Monoclinic BaLiIn from first principles

BaLiIn was built from BaZnIn (C2/m) by replacing Zn by Hg, then replacing Hg by Li.

VASP relaxed the cell in r2SCAN, with PBE PAW potentials (Li_sv, In_d, Ba_sv_GW), a 520 eV cutoff, Gaussian smearing of 0.1 eV. A copy was also relaxed with PBEsol (GPAW) and the machine-learned potential PET-OMAD-S.

Computing times, on virtual CPUs of a shared Intel Xeon server
Method | k-points | One run
r2SCAN (VASP) | 9×9×6 | not given
PBEsol (GPAW) | 9×9×6 | 3.6 min on 8 CPUs
PET-OMAD-S | n/a | under 1 s on 1 CPU
One run is the wall time to compute the 6-atom cell from scratch, at fixed geometry with those k-points, plus any analysis of its bands, orbitals and charges, which differs between methods.

The density of states is a broadened average over interpolated bands, and can be 20% or more from the value at the Fermi level itself.

The crystal is monoclinic, C2/m (No. 12), with a = 11.663 Å, b = 5.335 Å, c = 8.686 Å, β = 132.0°. Its sites are Li 4i (0.3048, 0, 0.188); In 4i (0.6658, 0, 0.123); Ba 4i (0.0538, 0, 0.307).

Property | r2SCAN | PBEsol | PET-OMAD-S
Formation energy (eV/atom) | −0.410 | −0.324 | −0.320
Volume per atom (Å³) | 33.46 | 31.63 | 32.00
Bulk modulus (GPa) | n/a | n/a | 20
Density of states at E_F (states/eV per atom) | 0.49 | 0.56 | n/a

It has no band gap in r2SCAN, and the states at the Fermi level are mainly In p and Ba d.

At 0 K, PET-OMAD-S finds no imaginary vibration in a supercell of 48 atoms.